Relaxed structures: ZnCO3

In ZnCO3, one Zn atom in 8 was replaced by Na or Sb. All runs used one cell of 40 atoms, in which the atoms and the lattice relaxed.

Na substituting for Zn in ZnCO3 (R-3c), 1 in 8, spin-polarized, relaxed in PBE (Quantum ESPRESSO):
{"group": "R-3", "cell": {"a": 9.46, "c": 15.557}, "sites": [["C", "6c", 0, 0, 0.2536], ["C", "18f", 0.0034, 0.4972, 0.2462], ["Na", "3a", 0, 0, 0], ["O", "18f", 0.0002, 0.3677, 0.7475], ["O", "18f", 0.0007, 0.8635, 0.7464], ["O", "18f", 0.0245, 0.1906, 0.5828], ["O", "18f", 0.0289, 0.826, 0.0956], ["Zn", "3b", 0, 0, 0.5], ["Zn", "9d", 0, 0.5, 0.5], ["Zn", "9e", 0, 0.5, 0]]}

Sb substituting for Zn in ZnCO3 (R-3c), 1 in 8, spin-polarized, relaxed in PBE (Quantum ESPRESSO):
{"group": "R-3", "cell": {"a": 9.491, "c": 15.945}, "sites": [["C", "6c", 0, 0, 0.258], ["C", "18f", 0.0062, 0.5008, 0.2427], ["O", "18f", 0.0016, 0.8639, 0.7422], ["O", "18f", 0.0017, 0.3682, 0.7466], ["O", "18f", 0.025, 0.1918, 0.5794], ["O", "18f", 0.0316, 0.8285, 0.1024], ["Sb", "3a", 0, 0, 0], ["Zn", "3b", 0, 0, 0.5], ["Zn", "9d", 0, 0.5, 0.5], ["Zn", "9e", 0, 0.5, 0]]}
